Relaxed structures: Sc2Pd2Sn

Films of Sc2Pd2Sn with (0001) faces were cut to different thicknesses. Each has the bulk's composition, and bare surfaces. Indices refer to the conventional cell of the ordered crystal (R-3m). The in-plane lattice was held at the bulk's, and all atoms relaxed.

Sc2Pd2Sn (R-3m), relaxed in PBEsol:
{"group": "R-3m", "cell": {"a": 4.574, "c": 14.743}, "sites": [["Pd", "6c", 0, 0, 0.4069], ["Sc", "6c", 0, 0, 0.2153], ["Sn", "3a", 0, 0, 0]]}

Sc2Pd2Sn (R-3m), relaxed in r2SCAN+SOC:
{"group": "R-3m", "cell": {"a": 4.619, "c": 14.863}, "sites": [["Pd", "6c", 0, 0, 0.4073], ["Sc", "6c", 0, 0, 0.2169], ["Sn", "3a", 0, 0, 0]]}

The (0001) surface of Sc2Pd2Sn (R-3m), 4.9 Å film, relaxed in r2SCAN:
5
Lattice="4.6197 0 0 -2.3098 4.0008 0 0 0 16.4798" pbc="T T F"
Sc 0 0 6.574
Pd 0 2.667 7.205
Sn 2.31 1.334 8.24
Pd 0 0 9.274
Sc 0 2.667 9.905

The (0001) surface of Sc2Pd2Sn (R-3m), 4.9 Å film, relaxed in PBEsol:
5
Lattice="4.5743 0 0 -2.2872 3.9615 0 0 0 16.4798" pbc="T T F"
Sc 0 0 6.559
Pd 0 2.641 7.225
Sn 2.287 1.32 8.24
Pd 0 0 9.255
Sc 0 2.641 9.921

The (0001) surface of Sc2Pd2Sn (R-3m), 4.9 Å film, relaxed in r2SCAN+SOC:
5
Lattice="4.6186 0 0 -2.3093 3.9998 0 0 0 16.4798" pbc="T T F"
Sc 0 0 6.572
Pd 0 2.667 7.207
Sn 2.309 1.333 8.24
Pd 0 0 9.272
Sc 0 2.667 9.908

The (0001) surface of Sc2Pd2Sn (R-3m), 9.8 Å film, relaxed in r2SCAN:
10
Lattice="4.6197 0 0 -2.3098 4.0008 0 0 0 21.3943" pbc="T T F"
Sc 0 0 6.567
Pd 0 2.667 7.176
Sn 2.31 1.334 8.191
Pd 0 0 9.308
Sc 0 2.667 9.952
Sc 2.31 1.334 11.443
Pd 0 0 12.087
Sn 0 2.667 13.204
Pd 2.31 1.334 14.218
Sc 0 0 14.827

The (0001) surface of Sc2Pd2Sn (R-3m), 9.8 Å film, relaxed in PBEsol:
10
Lattice="4.5743 0 0 -2.2872 3.9615 0 0 0 21.3943" pbc="T T F"
Sc 0 0 6.578
Pd 0 2.641 7.219
Sn 2.287 1.32 8.207
Pd 0 0 9.312
Sc 0 2.641 9.986
Sc 2.287 1.32 11.409
Pd 0 0 12.083
Sn 0 2.641 13.187
Pd 2.287 1.32 14.176
Sc 0 0 14.817

The (0001) surface of Sc2Pd2Sn (R-3m), 9.8 Å film, relaxed in r2SCAN+SOC:
10
Lattice="4.6186 0 0 -2.3093 3.9998 0 0 0 21.3943" pbc="T T F"
Sc 0 0 6.566
Pd 0 2.667 7.178
Sn 2.309 1.333 8.191
Pd 0 0 9.308
Sc 0 2.667 9.953
Sc 2.309 1.333 11.442
Pd 0 0 12.087
Sn 0 2.667 13.204
Pd 2.309 1.333 14.216
Sc 0 0 14.828

The (0001) surface of Sc2Pd2Sn (R-3m), 14.7 Å film, relaxed in r2SCAN:
15
Lattice="4.6197 0 0 -2.3098 4.0008 0 0 0 26.3088" pbc="T T F"
Sc 0 0 6.531
Pd 0 2.667 7.154
Sn 2.31 1.334 8.17
Pd 0 0 9.267
Sc 0 2.667 9.943
Sc 2.31 1.334 11.448
Pd 0 0 12.037
Sn 0 2.667 13.154
Pd 2.31 1.334 14.271
Sc 0 0 14.861
Sc 0 2.667 16.366
Pd 2.31 1.334 17.041
Sn 0 0 18.138
Pd 0 2.667 19.155
Sc 2.31 1.334 19.778

The (0001) surface of Sc2Pd2Sn (R-3m), 14.7 Å film, relaxed in PBEsol:
15
Lattice="4.5743 0 0 -2.2872 3.9615 0 0 0 26.3088" pbc="T T F"
Sc 0 0 6.566
Pd 0 2.641 7.218
Sn 2.287 1.32 8.205
Pd 0 0 9.293
Sc 0 2.641 10
Sc 2.287 1.32 11.44
Pd 0 0 12.052
Sn 0 2.641 13.154
Pd 2.287 1.32 14.257
Sc 0 0 14.869
Sc 0 2.641 16.309
Pd 2.287 1.32 17.015
Sn 0 0 18.104
Pd 0 2.641 19.091
Sc 2.287 1.32 19.742

The (0001) surface of Sc2Pd2Sn (R-3m), 14.7 Å film, relaxed in r2SCAN+SOC:
15
Lattice="4.6186 0 0 -2.3093 3.9998 0 0 0 26.3088" pbc="T T F"
Sc 0 0 6.53
Pd 0 2.667 7.156
Sn 2.309 1.333 8.17
Pd 0 0 9.268
Sc 0 2.667 9.944
Sc 2.309 1.333 11.448
Pd 0 0 12.038
Sn 0 2.667 13.154
Pd 2.309 1.333 14.271
Sc 0 0 14.861
Sc 0 2.667 16.365
Pd 2.309 1.333 17.041
Sn 0 0 18.138
Pd 0 2.667 19.153
Sc 2.309 1.333 19.779
